Monoclinic SnSiO3 from first principles

SnSiO3 was derived from MgSiO3 (Cm; itself made from Ga2O3 by substitution) by replacing Mg by Sn.

How was it computed?
The geometry is from PBEsol (VASP, 520 eV cutoff) under symmetry constraints. Values from the machine-learned potential SevenNet-l3i5+D3(BJ) follow a separate relaxation.

Computing times, on virtual CPUs of a shared server
Method | k-points | One run
PBEsol (VASP) | 10×5×10 | 3.1 min on 2 CPUs
LAK (VASP) | 10×5×10 | 7.3 min on 4 CPUs
SevenNet-l3i5+D3(BJ) | n/a | under 1 s on 1 CPU
One run is the wall time to compute the 10-atom cell from scratch, at fixed geometry with those k-points, plus any analysis of its bands, orbitals and charges, which differs between methods.

An atom moved by 0.8 Å as the cell relaxed, so its bonds may not be those that it was built with. The cell's proportions changed by 33% as it relaxed. A machine-learned potential finds that this structure, once disturbed, distorts and gains at least 25 meV per atom.

What does the calculation predict?
Method | Formation energy (eV/atom) | Volume per atom (Å³) | Bulk modulus (GPa)
PBEsol | −2.034 | 13.27 | n/a
SevenNet-l3i5+D3(BJ) | −2.025 | 12.68 | 64

It has no band gap in PBEsol.

What is known of its stability?
At 0 K, SevenNet-l3i5+D3(BJ) finds no imaginary vibration in a supercell of 20 atoms.

Where are the atoms?
The crystal is monoclinic (Cm). Its primitive cell in POSCAR format:
SnSiO3
1.0
0 2.7847 0
-0.8599 0 6.8118
6.8997 -1.3924 0.7608
O Sn Si
6 2 2
Direct
0.4411 0.2893 0.8821
0.5396 0.7871 0.0791
0.1328 0.4507 0.2656
0.7806 0.3225 0.5613
0.8747 0.9847 0.7495
0.1438 0.1255 0.2876
0.3924 0.7399 0.7849
0.149 0.7865 0.298
0.6614 0.2929 0.3229
0.8845 0.2209 0.7691